Computed properties of Ba3ZrNbSnO9 (Amm2)

Ba3ZrNbSnO9 was modelled from Ba3Ti2SnO9 (Cmmm; itself made from BaTiO3 by substitution) by replacing 50% of the Ti by Zr in an ordered pattern, then replacing Ti by Nb.

Method
VASP relaxed the cell in PBE, with PBE PAW potentials (O, Zr_sv, Nb_sv, Sn_d, Ba_sv), a 520 eV cutoff, Gaussian smearing of 0.1 eV. A copy was also relaxed with the machine-learned potential MACE-MPA-0.

Computing times, on virtual CPUs of a shared server
Method | k-points | One run
PBE (VASP) | 5×5×7 | 2.6 min on 6 CPUs
MACE-MPA-0 | n/a | under 1 s on 1 CPU
One run is the wall time to compute the 15-atom cell from scratch, at fixed geometry with those k-points, plus any analysis of its bands, orbitals and charges, which differs between methods.

The density of states is a broadened average over interpolated bands, and can be 20% or more from the value at the Fermi level itself. The orbitals' densities at the program's own Fermi level add up to more than the PBE density of states. Two such values in three are over 10% too low, and some by half.

Structure
data_Ba3ZrNbSnO9
_symmetry_space_group_name_H-M 'Amm2'
_symmetry_Int_Tables_number 38
_cell_length_a 4.191
_cell_length_b 5.924
_cell_length_c 17.75
_cell_angle_alpha 90
_cell_angle_beta 90
_cell_angle_gamma 90
loop_
_atom_site_label
_atom_site_fract_x
_atom_site_fract_y
_atom_site_fract_z
O1 0 0.2547 0.2523
O2 0.5 0 0.1682
O3 0 0.2521 0.0831
O4 0 0.2527 0.4156
O5 0.5 0 0.8332
O6 0.5 0 0.4983
Zr1 0 0 0.1672
Nb1 0 0 0.8323
Sn1 0 0 0.4996
Ba1 0.5 0 0.6668
Ba2 0.5 0 0.3345
Ba3 0.5 0 0.998

Stability
At 0 K, MACE-MPA-0 finds no imaginary vibration in a supercell of 60 atoms.

Properties
Property | PBE | MACE-MPA-0
Formation energy (eV/atom) | −2.752 | −2.881
Volume per atom (Å³) | 14.69 | 14.94
Bulk modulus (GPa) | n/a | 120
Density of states within 0.4 eV of E_F (states/eV per atom) | 0.22 | n/a

It has no band gap in PBE, and the states at the Fermi level are mainly Nb d.